Relaxed structures: Sc3AlN4

One point defect at a time was put into Sc3AlN4: N vacancy (next to 6 Sc); Sc vacancy (site 1 of 2); Al vacancy. The perfect cell has 32 atoms. Its lattice was held, and the atoms relaxed.

A neutral Sc vacancy (site 1 of 2) in Sc3AlN4 (R-3m), 32-atom cell, spin-polarized, relaxed in PBEsol:
{"group": "R-3m", "cell": {"a": 6.193, "c": 30.165}, "sites": [["Al", "3b", 0, 0, 0.5], ["Al", "9d", 0, 0.5, 0.5], ["N", "6c", 0, 0, 0.129], ["N", "6c", 0, 0, 0.3759], ["N", "18h", 0.0019, 0.5009, 0.1302], ["N", "18h", 0.0157, 0.5078, 0.3791], ["Sc", "6c", 0, 0, 0.2459], ["Sc", "9e", 0, 0.5, 0], ["Sc", "18h", 0.0053, 0.5026, 0.7509]]}
